Tetragonal La2Pd4Ga3Si from first principles

The starting structure is a calculated one from the Alexandria database (agm004521393).

Method
Our DFT code relaxed the cell in r2SCAN, with our DFT code's soft PAW datasets, plane waves to 500 eV, Gaussian smearing of 0.1 eV. A copy was also relaxed with the hybrid HSE06 (our DFT code) and PBEsol (our DFT code).

Computing times, on virtual CPUs of a shared Intel Xeon server
Method | k-points | One run
r2SCAN (our DFT code) | 7×7×3 | 1.9 min on 1 CPU
PBEsol (our DFT code) | 7×7×3 | 60 s on 1 CPU
MS-PBEl (VASP) | 7×7×3 | not given
r2SCAN+SOC (our DFT code) | 7×7×3 | 3.4 min on 2 CPUs
HSE06 (our DFT code) | 7×7×3 | 2.2 min on 6 CPUs
HISS (our DFT code) | 7×7×3 | 3.7 min on 6 CPUs
One run is the wall time to compute the 10-atom cell from scratch, at fixed geometry with those k-points, plus any analysis of its bands, orbitals and charges, which differs between methods.

r2SCAN: This metal's shear constants change too much with the k-mesh or smearing to give. HSE06 tends to make a metal's bands too wide and its moments too large, so a GGA is often nearer to measurement. The density of states is a broadened average over interpolated bands, and can be 20% or more from the value at the Fermi level itself.

Structure
The crystal is tetragonal (P-4m2). Its primitive cell in JSON:
{"lattice_angstrom": [[4.4079, 0.0, 0.0], [0.0, 4.4079, 0.0], [0.0, 0.0, 9.9392]], "species": ["Si", "Ga", "Ga", "Ga", "Pd", "Pd", "Pd", "Pd", "La", "La"], "fractional": [[0.0, 0.0, 0.5], [0.5, 0.5, 0.5], [0.0, 0.5, 0.8748], [0.5, 0.0, 0.1252], [0.0, 0.0, 0.0], [0.5, 0.5, 0.0], [0.0, 0.5, 0.6203], [0.5, 0.0, 0.3797], [0.0, 0.5, 0.2544], [0.5, 0.0, 0.7456]]}

Properties
Property | r2SCAN | HSE06 | PBEsol
Formation energy (eV/atom) | −0.882 | −0.978 | −0.858
Volume per atom (Å³) | 19.31 | 19.36 | 18.81
Bulk modulus (GPa) | 112 | 109 | n/a
Density of states at E_F (states/eV per atom) | 0.52 | 0.43 | 0.58

It has no band gap in r2SCAN. It has none in HSE06 or HISS either. With 9×9×4 k-points in place of 7×7×3, r2SCAN gives a density of states at E_F of 0.58 states/eV per atom.

Stability
At 0 K, the machine-learned potential SevenNet-0 finds no imaginary vibration in a supercell of 40 atoms.